Relaxed structures: Al2GaP2As

In Al2GaP2As, one Al atom in 10 (next to 2 As and 2 P) was replaced by Mg, Si or Sn. All runs used one cell of 30 atoms, in which the atoms and the lattice relaxed.

Mg substituting for Al (next to 2 As and 2 P) in Al2GaP2As (Imm2), 1 in 10, relaxed in r2SCAN (VASP):
30
Lattice="7.7855 -3.9492 0 -3.88 -7.8731 0 5.8328 1.9619 -8.3794" pbc="T T T"
P 7.789 -5.801 -7.069
P 11.672 -2.102 -7.069
P 3.898 -5.914 -7.017
P 3.891 -2.016 -7.009
P 7.785 -1.938 -7.009
Al 3.901 -7.861 -5.652
Mg 7.791 -7.888 -5.724
Al 3.895 -3.966 -5.652
Al 7.798 -3.913 -5.684
Al 3.878 -0.042 -5.684
As 1.937 -7.884 -4.177
As 9.731 -3.952 -4.169
As 5.859 -3.943 -4.177
As 5.789 -7.877 -4.115
As 2.007 -3.951 -4.115
Ga 5.82 -9.847 -2.721
Ga 1.959 -5.918 -2.719
Ga 5.836 -5.909 -2.719
Ga 1.975 -1.981 -2.721
Ga 5.838 -1.977 -2.723
P -0.01 -5.895 -1.372
P 3.898 -5.914 -1.356
P 0.02 -1.983 -1.372
P 3.886 -9.868 -1.331
P 3.909 -1.959 -1.331
Al 3.895 -7.872 -0.011
Al 0.022 -7.841 -0.013
Al 3.901 -3.956 -0.011
Al 0.005 -3.939 -0.008
Al -0.012 -0.037 -0.013

Mg substituting for Al (next to 2 As and 2 P) in Al2GaP2As (Imm2), 1 in 10, relaxed in PBEsol (VASP):
30
Lattice="7.7657 -3.947 0 -3.8717 -7.8717 0 5.8187 1.9624 -8.3839" pbc="T T T"
P 7.771 -5.793 -7.073
P 11.641 -2.105 -7.073
P 3.887 -5.912 -7.022
P 3.88 -2.02 -7.013
P 7.766 -1.932 -7.013
Al 3.893 -7.855 -5.655
Mg 7.77 -7.885 -5.743
Al 3.882 -3.968 -5.655
Al 7.78 -3.904 -5.688
Al 3.867 -0.047 -5.688
As 1.93 -7.883 -4.172
As 5.844 -3.94 -4.172
As 9.706 -3.949 -4.16
As 5.783 -7.873 -4.112
As 1.991 -3.95 -4.112
Ga 5.802 -9.842 -2.718
Ga 1.952 -5.918 -2.718
Ga 5.823 -5.905 -2.718
Ga 1.973 -1.981 -2.718
Ga 5.823 -1.976 -2.721
P -0.012 -5.892 -1.377
P 3.887 -5.912 -1.363
P 0.021 -1.984 -1.377
P 3.874 -9.866 -1.333
P 3.9 -1.957 -1.333
Al 3.886 -7.867 -0.016
Al 0.02 -7.836 -0.016
Al 3.888 -3.956 -0.016
Al 0.004 -3.938 -0.009
Al -0.011 -0.04 -0.016

Si substituting for Al (next to 2 As and 2 P) in Al2GaP2As (Imm2), 1 in 10, relaxed in r2SCAN (VASP):
30
Lattice="7.7842 -3.8902 0 -3.8991 -7.7944 0 5.8416 1.9521 -8.2924" pbc="T T T"
P 7.781 -5.911 -6.904
P 3.889 -5.841 -6.942
P 7.783 -1.976 -6.946
P 3.894 -1.911 -6.946
P 11.681 -1.866 -6.904
Al 3.901 -7.806 -5.632
Si 7.781 -7.786 -5.602
Al 3.877 -3.876 -5.632
Al 7.765 -3.91 -5.575
Al 3.913 0.022 -5.575
As 5.881 -7.794 -4.18
As 1.897 -3.888 -4.18
As 9.731 -3.889 -4.152
As 1.976 -7.791 -4.146
As 5.802 -3.891 -4.146
Ga 5.864 -9.755 -2.687
Ga 1.933 -5.851 -2.692
Ga 5.845 -5.83 -2.692
Ga 1.915 -1.927 -2.687
Ga 5.839 -1.944 -2.696
P 3.897 -9.725 -1.366
P 3.881 -1.957 -1.366
P 0.011 -5.858 -1.328
P 3.889 -5.841 -1.346
P -0.016 -1.934 -1.328
Al 3.899 -11.653 -0.002
Al -0.019 -7.823 -0.002
Al 3.897 -7.799 -0.001
Al -0.003 -3.896 -0.001
Al 3.881 -3.883 -0.001

Si substituting for Al (next to 2 As and 2 P) in Al2GaP2As (Imm2), 1 in 10, relaxed in PBEsol (VASP):
30
Lattice="7.7782 -3.8923 0 -3.8909 -7.788 0 5.8345 1.9479 -8.2891" pbc="T T T"
P 7.775 -5.915 -6.901
P 3.888 -5.84 -6.941
P 7.776 -1.984 -6.946
P 3.892 -1.908 -6.946
P 11.671 -1.868 -6.901
Al 3.903 -7.807 -5.635
Si 7.777 -7.786 -5.595
Al 3.873 -3.873 -5.635
Al 7.756 -3.916 -5.575
Al 3.912 0.024 -5.575
As 5.877 -7.793 -4.171
As 1.9 -3.887 -4.171
As 1.982 -7.787 -4.138
As 5.795 -3.892 -4.138
As 9.723 -3.892 -4.147
Ga 5.866 -9.754 -2.683
Ga 1.936 -5.849 -2.687
Ga 5.84 -5.831 -2.687
Ga 1.911 -1.926 -2.683
Ga 5.834 -1.946 -2.692
P 3.899 -9.72 -1.372
P 3.878 -1.959 -1.372
P 0.015 -5.856 -1.33
P 3.888 -5.84 -1.347
P -0.017 -1.932 -1.33
Al 3.9 -11.646 -0.003
Al -0.014 -7.822 -0.003
Al 3.895 -7.798 -0.001
Al -0.001 -3.894 -0.005
Al 3.881 -3.882 -0.001

Sn substituting for Al (next to 2 As and 2 P) in Al2GaP2As (Imm2), 1 in 10, relaxed in r2SCAN (VASP):
30
Lattice="7.8468 -3.9448 0 -3.9098 -7.8624 0 5.8783 1.9588 -8.3559" pbc="T T T"
P 7.855 -5.784 -7.075
P 11.759 -2.112 -7.075
P 3.929 -5.906 -7.005
P 3.927 -1.992 -6.999
P 7.84 -1.958 -6.999
Al 3.89 -7.862 -5.667
Al 3.968 -3.951 -5.667
Sn 7.852 -7.879 -5.638
Al 7.854 -3.894 -5.629
Al 3.913 -0.057 -5.629
As 1.959 -7.878 -4.182
As 5.898 -3.935 -4.182
As 9.807 -3.948 -4.175
As 5.766 -7.868 -4.091
As 2.092 -3.945 -4.091
Ga 5.883 -9.873 -2.686
Ga 1.967 -5.95 -2.691
Ga 5.891 -5.863 -2.691
Ga 5.884 -1.975 -2.72
Ga 1.975 -1.94 -2.686
P 0.001 -5.89 -1.359
P 3.929 -5.906 -1.354
P 0.01 -1.978 -1.359
P 3.919 -9.848 -1.347
P 3.938 -1.965 -1.347
Al -0.011 -7.853 -0.027
Al 3.966 -7.869 -0.025
Al 0.005 -3.934 -0.001
Al 3.892 -3.943 -0.025
Al 0.022 -0.015 -0.027

Sn substituting for Al (next to 2 As and 2 P) in Al2GaP2As (Imm2), 1 in 10, relaxed in PBEsol (VASP):
30
Lattice="7.8322 -3.9389 0 -3.9035 -7.8524 0 5.8679 1.9568 -8.3543" pbc="T T T"
P 7.841 -5.784 -7.071
P 11.737 -2.099 -7.071
P 3.921 -5.898 -7.005
P 3.921 -1.983 -7
P 7.825 -1.961 -7
Al 3.882 -7.854 -5.673
Al 3.96 -3.942 -5.673
Sn 7.837 -7.868 -5.636
Al 7.838 -3.891 -5.627
Al 3.908 -0.052 -5.627
As 1.959 -7.868 -4.173
As 5.884 -3.929 -4.173
As 9.789 -3.941 -4.167
As 5.754 -7.859 -4.087
As 2.088 -3.938 -4.087
Ga 5.874 -9.861 -2.682
Ga 1.961 -5.941 -2.688
Ga 5.882 -5.855 -2.688
Ga 5.873 -1.972 -2.714
Ga 1.968 -1.936 -2.682
P 3.912 -9.833 -1.353
P 0.002 -5.882 -1.361
P 3.921 -5.898 -1.36
P 0.008 -1.975 -1.361
P 3.93 -1.963 -1.353
Al 3.959 -7.86 -0.027
Al -0.012 -7.846 -0.028
Al 0.005 -3.929 -0.002
Al 3.883 -3.936 -0.027
Al 0.022 -0.011 -0.028
